Relaxed structures: C12H10Cl2HgN2O4

Hydrostatic pressure was applied to C12H10Cl2HgN2O4. The atoms and the lattice relaxed at each pressure.

C12H10Cl2HgN2O4 (P-1), relaxed in r2SCAN+D3(BJ):
{"group": "P-1", "cell": {"a": 3.757, "b": 6.473, "c": 14.367, "alpha": 98.68, "beta": 95.95, "gamma": 96.11}, "sites": [["C", "2i", 0.1887, 0.8658, 0.0986], ["C", "2i", 0.3234, 0.7603, 0.1766], ["C", "2i", 0.3296, 0.8635, 0.2692], ["C", "2i", 0.4397, 0.5613, 0.162], ["C", "2i", 0.4451, 0.5258, 0.7596], ["C", "2i", 0.4477, 0.4121, 0.6695], ["Cl", "2i", 0.0414, 0.2314, 0.4331], ["H", "2i", 0.1101, 0.8507, 0.9644], ["H", "2i", 0.2403, 0.0176, 0.2837], ["H", "2i", 0.351, 0.679, 0.7669], ["H", "2i", 0.3561, 0.4733, 0.6063], ["H", "2i", 0.4386, 0.4778, 0.0908], ["Hg", "1f", 0.5, 0, 0.5], ["N", "2i", 0.4418, 0.7787, 0.3439], ["O", "2i", 0.0546, 0.0318, 0.1138], ["O", "2i", 0.2199, 0.7695, 0.013]]}

C12H10Cl2HgN2O4 (P-1), relaxed in rVV10:
{"group": "P-1", "cell": {"a": 3.813, "b": 6.42, "c": 14.412, "alpha": 98.83, "beta": 95.02, "gamma": 96.78}, "sites": [["C", "2i", 0.1874, 0.8633, 0.0988], ["C", "2i", 0.3228, 0.7568, 0.176], ["C", "2i", 0.3292, 0.8612, 0.269], ["C", "2i", 0.441, 0.5563, 0.1605], ["C", "2i", 0.4416, 0.5312, 0.7616], ["C", "2i", 0.4433, 0.4165, 0.6708], ["Cl", "2i", 0.0463, 0.2384, 0.4315], ["H", "2i", 0.1126, 0.8492, 0.9637], ["H", "2i", 0.2381, 0.0164, 0.2845], ["H", "2i", 0.3459, 0.6855, 0.7698], ["H", "2i", 0.3489, 0.4775, 0.608], ["H", "2i", 0.4403, 0.4716, 0.0889], ["Hg", "1f", 0.5, 0, 0.5], ["N", "2i", 0.4439, 0.7759, 0.3434], ["O", "2i", 0.0502, 0.0303, 0.1149], ["O", "2i", 0.2217, 0.7669, 0.012]]}

C12H10Cl2HgN2O4 (P-1), relaxed in r2SCAN+D3(BJ)-ATM:
{"group": "P-1", "cell": {"a": 3.768, "b": 6.526, "c": 14.386, "alpha": 98.39, "beta": 96.13, "gamma": 95.79}, "sites": [["C", "2i", 0.1879, 0.867, 0.0992], ["C", "2i", 0.3216, 0.7622, 0.1776], ["C", "2i", 0.3273, 0.8647, 0.2698], ["C", "2i", 0.4376, 0.5646, 0.1638], ["C", "2i", 0.4486, 0.522, 0.7576], ["C", "2i", 0.4516, 0.4091, 0.6679], ["Cl", "2i", 0.0362, 0.2293, 0.433], ["H", "2i", 0.1113, 0.8518, 0.9652], ["H", "2i", 0.2383, 0.0178, 0.2837], ["H", "2i", 0.3551, 0.6743, 0.7643], ["H", "2i", 0.3612, 0.4701, 0.6046], ["H", "2i", 0.4371, 0.4817, 0.0929], ["Hg", "1f", 0.5, 0, 0.5], ["N", "2i", 0.4386, 0.7805, 0.3448], ["O", "2i", 0.0534, 0.0317, 0.1137], ["O", "2i", 0.2205, 0.7714, 0.0141]]}

C12H10Cl2HgN2O4 (P-1), at 0.5 GPa, relaxed in r2SCAN+D3(BJ):
{"group": "P-1", "cell": {"a": 3.714, "b": 6.397, "c": 14.294, "alpha": 98.92, "beta": 95.67, "gamma": 96.91}, "sites": [["C", "2i", 0.1907, 0.8658, 0.0983], ["C", "2i", 0.3255, 0.7597, 0.1763], ["C", "2i", 0.3309, 0.8642, 0.2694], ["C", "2i", 0.4418, 0.5589, 0.1612], ["C", "2i", 0.4433, 0.5288, 0.7603], ["C", "2i", 0.4465, 0.4139, 0.6696], ["Cl", "2i", 0.0427, 0.2357, 0.4322], ["H", "2i", 0.1114, 0.8507, 0.9635], ["H", "2i", 0.2414, 0.0197, 0.2843], ["H", "2i", 0.3482, 0.6831, 0.768], ["H", "2i", 0.3547, 0.475, 0.6062], ["H", "2i", 0.4413, 0.4746, 0.0894], ["Hg", "1f", 0.5, 0, 0.5], ["N", "2i", 0.4422, 0.7786, 0.3442], ["O", "2i", 0.055, 0.0329, 0.1141], ["O", "2i", 0.2231, 0.7692, 0.0121]]}

C12H10Cl2HgN2O4 (P-1), at 0.5 GPa, relaxed in rVV10:
{"group": "P-1", "cell": {"a": 3.773, "b": 6.339, "c": 14.384, "alpha": 99.27, "beta": 95.13, "gamma": 97.51}, "sites": [["C", "2i", 0.1877, 0.8623, 0.0983], ["C", "2i", 0.3238, 0.755, 0.1752], ["C", "2i", 0.3295, 0.8604, 0.2687], ["C", "2i", 0.4388, 0.5356, 0.7633], ["C", "2i", 0.4412, 0.4199, 0.672], ["C", "2i", 0.4429, 0.5526, 0.159], ["Cl", "2i", 0.0509, 0.2419, 0.4311], ["H", "2i", 0.1135, 0.8491, 0.9628], ["H", "2i", 0.2376, 0.0171, 0.2848], ["H", "2i", 0.3413, 0.6911, 0.772], ["H", "2i", 0.3456, 0.4809, 0.6092], ["H", "2i", 0.4428, 0.4673, 0.0869], ["Hg", "1f", 0.5, 0, 0.5], ["N", "2i", 0.4443, 0.7742, 0.3429], ["O", "2i", 0.0482, 0.0303, 0.1151], ["O", "2i", 0.2235, 0.7659, 0.011]]}

C12H10Cl2HgN2O4 (P-1), at 0.5 GPa, relaxed in r2SCAN+D3(BJ)-ATM:
{"group": "P-1", "cell": {"a": 3.725, "b": 6.424, "c": 14.317, "alpha": 98.89, "beta": 95.88, "gamma": 96.68}, "sites": [["C", "2i", 0.1897, 0.8657, 0.0984], ["C", "2i", 0.324, 0.7597, 0.1765], ["C", "2i", 0.3293, 0.8638, 0.2694], ["C", "2i", 0.4405, 0.5597, 0.1616], ["C", "2i", 0.4449, 0.5277, 0.7599], ["C", "2i", 0.4483, 0.4133, 0.6693], ["Cl", "2i", 0.041, 0.2342, 0.4323], ["H", "2i", 0.1116, 0.8509, 0.9638], ["H", "2i", 0.2397, 0.0188, 0.2842], ["H", "2i", 0.3499, 0.6816, 0.7674], ["H", "2i", 0.3568, 0.4744, 0.606], ["H", "2i", 0.4403, 0.4756, 0.09], ["Hg", "1f", 0.5, 0, 0.5], ["N", "2i", 0.4406, 0.7785, 0.3443], ["O", "2i", 0.054, 0.0322, 0.114], ["O", "2i", 0.2226, 0.7695, 0.0124]]}

C12H10Cl2HgN2O4 (P-1), at 1 GPa, relaxed in r2SCAN+D3(BJ):
{"group": "P-1", "cell": {"a": 3.692, "b": 6.301, "c": 14.253, "alpha": 99.23, "beta": 95.48, "gamma": 97.79}, "sites": [["C", "2i", 0.1909, 0.865, 0.0978], ["C", "2i", 0.3269, 0.7579, 0.1754], ["C", "2i", 0.3317, 0.863, 0.2691], ["C", "2i", 0.4376, 0.5331, 0.7626], ["C", "2i", 0.4405, 0.4173, 0.6712], ["C", "2i", 0.4447, 0.5553, 0.1592], ["Cl", "2i", 0.0499, 0.2393, 0.4323], ["H", "2i", 0.1127, 0.8512, 0.9626], ["H", "2i", 0.2399, 0.0196, 0.2848], ["H", "2i", 0.3394, 0.6884, 0.7711], ["H", "2i", 0.3452, 0.4782, 0.608], ["H", "2i", 0.4444, 0.4705, 0.087], ["Hg", "1f", 0.5, 0, 0.5], ["N", "2i", 0.445, 0.7763, 0.3435], ["O", "2i", 0.0533, 0.0332, 0.1144], ["O", "2i", 0.2246, 0.7686, 0.0111]]}

C12H10Cl2HgN2O4 (P-1), at 1 GPa, relaxed in rVV10:
{"group": "P-1", "cell": {"a": 3.736, "b": 6.289, "c": 14.341, "alpha": 99.64, "beta": 94.99, "gamma": 98.04}, "sites": [["C", "2i", 0.1907, 0.8631, 0.098], ["C", "2i", 0.3281, 0.7556, 0.1747], ["C", "2i", 0.3342, 0.8619, 0.2688], ["C", "2i", 0.4346, 0.5373, 0.7649], ["C", "2i", 0.4379, 0.4212, 0.6729], ["C", "2i", 0.4468, 0.5516, 0.1575], ["Cl", "2i", 0.054, 0.2455, 0.4308], ["H", "2i", 0.1118, 0.8483, 0.9621], ["H", "2i", 0.2429, 0.0199, 0.2855], ["H", "2i", 0.3366, 0.6938, 0.7743], ["H", "2i", 0.3431, 0.4829, 0.6102], ["H", "2i", 0.4464, 0.4659, 0.085], ["Hg", "1f", 0.5, 0, 0.5], ["N", "2i", 0.4475, 0.7742, 0.3426], ["O", "2i", 0.0516, 0.0325, 0.1154], ["O", "2i", 0.2243, 0.7653, 0.0101]]}

C12H10Cl2HgN2O4 (P-1), at 1 GPa, relaxed in r2SCAN+D3(BJ)-ATM:
{"group": "P-1", "cell": {"a": 3.7, "b": 6.328, "c": 14.274, "alpha": 99.18, "beta": 95.66, "gamma": 97.52}, "sites": [["C", "2i", 0.1903, 0.8648, 0.0979], ["C", "2i", 0.3258, 0.758, 0.1756], ["C", "2i", 0.3303, 0.863, 0.2691], ["C", "2i", 0.4391, 0.5319, 0.7618], ["C", "2i", 0.4425, 0.4162, 0.6706], ["C", "2i", 0.4441, 0.5562, 0.1598], ["Cl", "2i", 0.0479, 0.2381, 0.4322], ["H", "2i", 0.1124, 0.8508, 0.9628], ["H", "2i", 0.2384, 0.0191, 0.2846], ["H", "2i", 0.3411, 0.6867, 0.7701], ["H", "2i", 0.3479, 0.4772, 0.6074], ["H", "2i", 0.4442, 0.4716, 0.0878], ["Hg", "1f", 0.5, 0, 0.5], ["N", "2i", 0.4431, 0.7769, 0.3437], ["O", "2i", 0.0527, 0.0325, 0.1142], ["O", "2i", 0.2242, 0.7686, 0.0113]]}

C12H10Cl2HgN2O4 (P-1), at 1.5 GPa, relaxed in r2SCAN+D3(BJ):
{"group": "P-1", "cell": {"a": 3.653, "b": 6.261, "c": 14.251, "alpha": 99.62, "beta": 95.95, "gamma": 98.09}, "sites": [["C", "2i", 0.192, 0.8643, 0.0974], ["C", "2i", 0.3282, 0.757, 0.175], ["C", "2i", 0.3316, 0.8631, 0.2689], ["C", "2i", 0.4364, 0.5356, 0.7629], ["C", "2i", 0.4416, 0.419, 0.6713], ["C", "2i", 0.4471, 0.5533, 0.1588], ["Cl", "2i", 0.0505, 0.2416, 0.4314], ["H", "2i", 0.1127, 0.8504, 0.962], ["H", "2i", 0.2399, 0.0208, 0.2848], ["H", "2i", 0.3373, 0.6916, 0.7714], ["H", "2i", 0.3474, 0.4801, 0.6079], ["H", "2i", 0.4483, 0.4681, 0.0863], ["Hg", "1f", 0.5, 0, 0.5], ["N", "2i", 0.4433, 0.7758, 0.3435], ["O", "2i", 0.0526, 0.0331, 0.1142], ["O", "2i", 0.2264, 0.7675, 0.0105]]}

C12H10Cl2HgN2O4 (P-1), at 1.5 GPa, relaxed in rVV10:
{"group": "P-1", "cell": {"a": 3.711, "b": 6.221, "c": 14.346, "alpha": 99.88, "beta": 95.44, "gamma": 98.59}, "sites": [["C", "2i", 0.1886, 0.8614, 0.0976], ["C", "2i", 0.3263, 0.7532, 0.1743], ["C", "2i", 0.3306, 0.8603, 0.2685], ["C", "2i", 0.4326, 0.5407, 0.7652], ["C", "2i", 0.4364, 0.4234, 0.6731], ["C", "2i", 0.4475, 0.5484, 0.1571], ["Cl", "2i", 0.0578, 0.2475, 0.4303], ["H", "2i", 0.1145, 0.8492, 0.9617], ["H", "2i", 0.2369, 0.0189, 0.2854], ["H", "2i", 0.3314, 0.6976, 0.7746], ["H", "2i", 0.3384, 0.4841, 0.6103], ["H", "2i", 0.4486, 0.4623, 0.0845], ["Hg", "1f", 0.5, 0, 0.5], ["N", "2i", 0.4457, 0.7727, 0.3425], ["O", "2i", 0.0455, 0.0308, 0.1153], ["O", "2i", 0.2262, 0.7648, 0.0098]]}

C12H10Cl2HgN2O4 (P-1), at 1.5 GPa, relaxed in r2SCAN+D3(BJ)-ATM:
{"group": "P-1", "cell": {"a": 3.664, "b": 6.28, "c": 14.263, "alpha": 99.57, "beta": 96.01, "gamma": 97.92}, "sites": [["C", "2i", 0.1914, 0.8642, 0.0975], ["C", "2i", 0.3272, 0.7571, 0.1752], ["C", "2i", 0.3305, 0.8628, 0.269], ["C", "2i", 0.4376, 0.5348, 0.7626], ["C", "2i", 0.4429, 0.4185, 0.6711], ["C", "2i", 0.4462, 0.5539, 0.1591], ["Cl", "2i", 0.0493, 0.2406, 0.4315], ["H", "2i", 0.1129, 0.8506, 0.9622], ["H", "2i", 0.2386, 0.0201, 0.2847], ["H", "2i", 0.3387, 0.6904, 0.771], ["H", "2i", 0.3491, 0.4796, 0.6077], ["H", "2i", 0.4477, 0.469, 0.0867], ["Hg", "1f", 0.5, 0, 0.5], ["N", "2i", 0.4422, 0.7759, 0.3435], ["O", "2i", 0.0521, 0.0327, 0.1142], ["O", "2i", 0.2261, 0.7678, 0.0107]]}

C12H10Cl2HgN2O4 (P-1), at 2 GPa, relaxed in r2SCAN+D3(BJ):
{"group": "P-1", "cell": {"a": 3.631, "b": 6.202, "c": 14.22, "alpha": 99.75, "beta": 95.72, "gamma": 98.59}, "sites": [["C", "2i", 0.1923, 0.864, 0.0972], ["C", "2i", 0.3298, 0.7565, 0.1747], ["C", "2i", 0.3341, 0.8636, 0.2688], ["C", "2i", 0.4317, 0.5376, 0.7639], ["C", "2i", 0.4356, 0.4199, 0.6719], ["C", "2i", 0.4492, 0.5514, 0.1579], ["Cl", "2i", 0.057, 0.2449, 0.4313], ["H", "2i", 0.1122, 0.85, 0.9615], ["H", "2i", 0.2411, 0.0221, 0.2852], ["H", "2i", 0.3309, 0.6943, 0.7728], ["H", "2i", 0.3383, 0.4805, 0.6086], ["H", "2i", 0.4491, 0.4656, 0.0851], ["Hg", "1f", 0.5, 0, 0.5], ["N", "2i", 0.4475, 0.7759, 0.3432], ["O", "2i", 0.0518, 0.0338, 0.1145], ["O", "2i", 0.2266, 0.7668, 0.01]]}

C12H10Cl2HgN2O4 (P-1), at 2 GPa, relaxed in rVV10:
{"group": "P-1", "cell": {"a": 3.672, "b": 6.203, "c": 14.303, "alpha": 100.07, "beta": 95.23, "gamma": 98.85}, "sites": [["C", "2i", 0.1909, 0.8621, 0.0975], ["C", "2i", 0.3298, 0.7542, 0.174], ["C", "2i", 0.3358, 0.8623, 0.2686], ["C", "2i", 0.4305, 0.5414, 0.766], ["C", "2i", 0.4333, 0.4233, 0.6734], ["C", "2i", 0.4493, 0.548, 0.1564], ["Cl", "2i", 0.0596, 0.2499, 0.4297], ["H", "2i", 0.112, 0.8483, 0.961], ["H", "2i", 0.2438, 0.0221, 0.2859], ["H", "2i", 0.33, 0.699, 0.7757], ["H", "2i", 0.3355, 0.4843, 0.6105], ["H", "2i", 0.4485, 0.4614, 0.0834], ["Hg", "1f", 0.5, 0, 0.5], ["N", "2i", 0.4501, 0.7739, 0.3425], ["O", "2i", 0.0491, 0.0329, 0.1157], ["O", "2i", 0.2257, 0.7642, 0.0092]]}

C12H10Cl2HgN2O4 (P-1), at 2 GPa, relaxed in r2SCAN+D3(BJ)-ATM:
{"group": "P-1", "cell": {"a": 3.643, "b": 6.222, "c": 14.228, "alpha": 99.68, "beta": 95.78, "gamma": 98.48}, "sites": [["C", "2i", 0.1923, 0.8641, 0.0973], ["C", "2i", 0.3292, 0.7566, 0.1748], ["C", "2i", 0.333, 0.8632, 0.2688], ["C", "2i", 0.4328, 0.5366, 0.7636], ["C", "2i", 0.4374, 0.4193, 0.6716], ["C", "2i", 0.4489, 0.5523, 0.1582], ["Cl", "2i", 0.0551, 0.2437, 0.4314], ["H", "2i", 0.113, 0.8506, 0.9617], ["H", "2i", 0.2399, 0.0212, 0.285], ["H", "2i", 0.3321, 0.6928, 0.7723], ["H", "2i", 0.3408, 0.4801, 0.6084], ["H", "2i", 0.4496, 0.4668, 0.0855], ["Hg", "1f", 0.5, 0, 0.5], ["N", "2i", 0.4458, 0.7759, 0.3433], ["O", "2i", 0.0521, 0.0334, 0.1145], ["O", "2i", 0.227, 0.7674, 0.0101]]}
